Crystal record: Nb8InHgAl2C4 (Imm2)

This crystal was built from Nb4ZnAlC2 (P-6m2) by replacing Zn by Hg, then replacing 50% of the Hg by In in an ordered pattern.

How was it computed?
r2SCAN: meta-GGA DFT (VASP), gave the structure
PET-OMat-S: machine-learned potential, relaxed for itself

Computing times, on virtual CPUs of a shared Intel Xeon server
Method | k-points | One run
r2SCAN (VASP) | 9×9×9 | 8 min on 16 CPUs
PET-OMat-S | n/a | under 1 s on 1 CPU
One run is the wall time to compute the 16-atom cell from scratch, at fixed geometry with those k-points, plus any analysis of its bands, orbitals and charges, which differs between methods.

The formation energy's elemental references include diamond-cubic C. The density of states is a broadened average over interpolated bands, and can be 20% or more from the value at the Fermi level itself. The k-mesh alone can make changes of about 3% in the density of states, so its trend here is hardly resolved.

What does the calculation predict?
Formation energy (eV/atom): r2SCAN gives −0.562, PET-OMat-S gives −0.462
Volume per atom (Å³): r2SCAN gives 15.21, PET-OMat-S gives 15.45
Bulk modulus (GPa): PET-OMat-S gives 155
Density of states within 0.4 eV of E_F (states/eV per atom): r2SCAN gives 0.41

It has no band gap in r2SCAN, and the states at the Fermi level are mainly Nb d.

What is known of its stability?
At 0 K, PET-OMat-S finds no imaginary vibration in a supercell of 64 atoms.

Where are the atoms?
data_Nb8InHgAl2C4
_symmetry_space_group_name_H-M 'Imm2'
_symmetry_Int_Tables_number 44
_cell_length_a 3.15
_cell_length_b 28.292
_cell_length_c 5.46
_cell_angle_alpha 90
_cell_angle_beta 90
_cell_angle_gamma 90
loop_
_atom_site_label
_atom_site_fract_x
_atom_site_fract_y
_atom_site_fract_z
C1 0 0.3722 0.3336
C2 0 0.1281 0.333
Al1 0 0.25 0.6669
In1 0 0 0.0018
Hg1 0.5 0 0.4989
Nb1 0 0.1713 0
Nb2 0 0.3287 0.0006
Nb3 0 0.0863 0.6655
Nb4 0 0.4138 0.6667